RbBaSrTlI6 (R3)

RbBaSrTlI6 was derived from KBa2TlI6 (R3) by replacing K by Rb, then replacing 50% of the Ba by Sr in an ordered pattern.

We optimised the atoms and lattice with plane-wave HSE06, keeping the symmetry. For comparison we relaxed it with r2SCAN, r2SCAN+SOC and the machine-learned potential PET-OMAD-S+D3(BJ).

Computing times, on virtual CPUs of a shared Intel Xeon server
Method | k-points | One run
HSE06 | 3×3×3 | 5.8 min on 2 CPUs
r2SCAN | 4×4×4 | 2 min on 2 CPUs
r2SCAN+SOC | 4×4×4 | 3.3 min on 8 CPUs
RS-DDH | 2×2×2 | 87 s on 2 CPUs
PET-OMAD-S+D3(BJ) | n/a | under 1 s on 1 CPU
One run is the wall time to compute the 10-atom cell from scratch, at fixed geometry with those k-points, plus any analysis of its bands, orbitals and charges, which differs between methods. One run of RS-DDH leaves out the run for its permittivity. Semilocal runs correct the energies, forces and stresses of HSE06 for a coarse k-mesh, and a single run's time leaves them out.

The formation energy's elemental references include the I2 molecule.

The crystal is trigonal, R3 (No. 146, hexagonal axes), with a = 8.897 Å, c = 22.872 Å. Its sites are Rb 3a (0, 0, 0.0079); I 9b (0.3416, 0.0490, 0.2259), 9b (0.0311, 0.6271, 0.0583); Sr 3a (0, 0, 0.2975); Ba 3a (0, 0, 0.7992); Tl 3a (0, 0, 0.5005). Rb has 6 I at 3.65 to 3.79 Å; Ba has 6 I at 3.43 to 3.47 Å; Sr has 6 I at 3.28 to 3.32 Å.

Property | HSE06 | r2SCAN | r2SCAN+SOC | PET-OMAD-S+D3(BJ)
Band gap (eV) | 4.75 | 4.31 | 3.78 | n/a
Formation energy (eV/atom) | −1.717 | −1.828 | −1.798 | −1.718
Volume per atom (Å³) | 52.26 | 51.72 | 51.66 | 45.49
Bulk modulus (GPa) | n/a | n/a | n/a | 14
Harmonic-mean electron mass (m_e) | n/a | 1.022 | n/a | n/a
Shear modulus (GPa) | n/a | n/a | n/a | 3

In HSE06 the gap is nearly direct.

At 0 K, HSE06 finds no imaginary vibration at the zone centre, though PBEsol in a DFT program finds a vibration that is very soft or unstable.